Relaxed structures: TiNbRu4Al2

One point defect at a time was put into TiNbRu4Al2: Ti vacancy; Nb-on-Ti antisite; Ru-on-Ti antisite. The perfect cell has 32 atoms. Its lattice was held, and the atoms relaxed.

A neutral Nb-on-Ti antisite in TiNbRu4Al2 (R-3m), 32-atom cell, relaxed in r2SCAN:
{"group": "R-3m", "cell": {"a": 8.632, "c": 21.144}, "sites": [["Al", "6c", 0, 0, 0.2516], ["Al", "18h", 0.0022, 0.5011, 0.2511], ["Nb", "3a", 0, 0, 0], ["Nb", "3b", 0, 0, 0.5], ["Nb", "9d", 0, 0.5, 0.5], ["Ru", "6c", 0, 0, 0.1252], ["Ru", "6c", 0, 0, 0.3747], ["Ru", "18h", 0.0005, 0.5002, 0.8753], ["Ru", "18h", 0.0009, 0.5005, 0.375], ["Ti", "9e", 0, 0.5, 0]]}

A neutral Nb-on-Ti antisite in TiNbRu4Al2 (R-3m), 32-atom cell, relaxed in PBEsol:
{"group": "R-3m", "cell": {"a": 8.593, "c": 21.045}, "sites": [["Al", "6c", 0, 0, 0.2516], ["Al", "18h", 0.0021, 0.5011, 0.2511], ["Nb", "3a", 0, 0, 0], ["Nb", "3b", 0, 0, 0.5], ["Nb", "9d", 0, 0.5, 0.5], ["Ru", "6c", 0, 0, 0.1252], ["Ru", "6c", 0, 0, 0.3747], ["Ru", "18h", 0.0005, 0.5002, 0.8753], ["Ru", "18h", 0.001, 0.5005, 0.3749], ["Ti", "9e", 0, 0.5, 0]]}

A neutral Ru-on-Ti antisite in TiNbRu4Al2 (R-3m), 32-atom cell, relaxed in r2SCAN:
{"group": "R-3m", "cell": {"a": 8.632, "c": 21.144}, "sites": [["Al", "6c", 0, 0, 0.2516], ["Al", "18h", 0.0012, 0.5006, 0.2513], ["Nb", "3b", 0, 0, 0.5], ["Nb", "9d", 0, 0.5, 0.5], ["Ru", "3a", 0, 0, 0], ["Ru", "6c", 0, 0, 0.124], ["Ru", "6c", 0, 0, 0.3744], ["Ru", "18h", 0.0007, 0.5004, 0.8754], ["Ru", "18h", 0.0026, 0.5013, 0.6254], ["Ti", "9e", 0, 0.5, 0]]}

A neutral Ru-on-Ti antisite in TiNbRu4Al2 (R-3m), 32-atom cell, relaxed in PBEsol:
{"group": "R-3m", "cell": {"a": 8.593, "c": 21.045}, "sites": [["Al", "6c", 0, 0, 0.2515], ["Al", "18h", 0.0009, 0.5004, 0.2513], ["Nb", "3b", 0, 0, 0.5], ["Nb", "9d", 0, 0.5, 0.5], ["Ru", "3a", 0, 0, 0], ["Ru", "6c", 0, 0, 0.124], ["Ru", "6c", 0, 0, 0.3744], ["Ru", "18h", 0.0007, 0.5003, 0.8754], ["Ru", "18h", 0.0022, 0.5011, 0.6254], ["Ti", "9e", 0, 0.5, 0]]}

A neutral Ru-on-Ti antisite in TiNbRu4Al2 (R-3m), 32-atom cell, relaxed in r2SCAN+D3(BJ):
{"group": "R-3m", "cell": {"a": 8.594, "c": 21.045}, "sites": [["Al", "6c", 0, 0, 0.2516], ["Al", "18h", 0.0013, 0.5007, 0.2513], ["Nb", "3b", 0, 0, 0.5], ["Nb", "9d", 0, 0.5, 0.5], ["Ru", "3a", 0, 0, 0], ["Ru", "6c", 0, 0, 0.1239], ["Ru", "6c", 0, 0, 0.3743], ["Ru", "18h", 0.0009, 0.5004, 0.8754], ["Ru", "18h", 0.0026, 0.5013, 0.6255], ["Ti", "9e", 0, 0.5, 0]]}
